Orthorhombic Ti3Cu3Ga2B from first principles

This crystal was built from Ti3Ni3Ga2B (Amm2; itself made from Ti6BSi2 by substitution) by replacing Ni by Cu.

Method
We optimised the atoms and lattice with plane-wave PBEsol in GPAW, keeping the symmetry. For comparison we relaxed it with the machine-learned potential PET-OMat-S.

Computing times, on virtual CPUs of a shared server
Method | k-points | One run
PBEsol (GPAW) | 10×5×5 | 1.7 min on 8 CPUs
r2SCAN (VASP) | 10×5×5 | not given
PET-OMat-S | n/a | under 1 s on 1 CPU
One run is the wall time to compute the 9-atom cell from scratch, at fixed geometry with those k-points, plus any analysis of its bands, orbitals and charges, which differs between methods.

A machine-learned potential finds that this structure, once disturbed, distorts and gains at least 18 meV per atom. The density of states is a broadened average over interpolated bands, and can be 20% or more from the value at the Fermi level itself.

Structure
The crystal is orthorhombic (Amm2). Its primitive cell in POSCAR format:
Ti3Cu3Ga2B
1.0
0 2.9668 0
5.9804 0 -3.3608
-5.9804 0 -3.3608
B Ti Cu Ga
1 3 3 2
Direct
0 0.9823 0.9823
0.5 0.2385 0.2385
0 0.3758 0.9967
0 0.9967 0.3758
0.5 0.7598 0.9948
0.5 0.9948 0.7598
0 0.6331 0.6331
0.5 0.3511 0.6678
0.5 0.6678 0.3511

Properties
Property | Method and value
Formation energy (eV/atom) | PBEsol gives −0.201, PET-OMat-S gives −0.162
Volume per atom (Å³) | PBEsol gives 13.25, PET-OMat-S gives 13.75
Bulk modulus (GPa) | PET-OMat-S gives 119
Density of states at E_F (states/eV per atom) | PBEsol gives 0.69

It has no band gap in PBEsol, and the states at the Fermi level are mainly Ti d.

Stability
At 0 K, PET-OMat-S finds it unstable, with imaginary vibration in a supercell of 18 atoms (down to 94i cm⁻¹).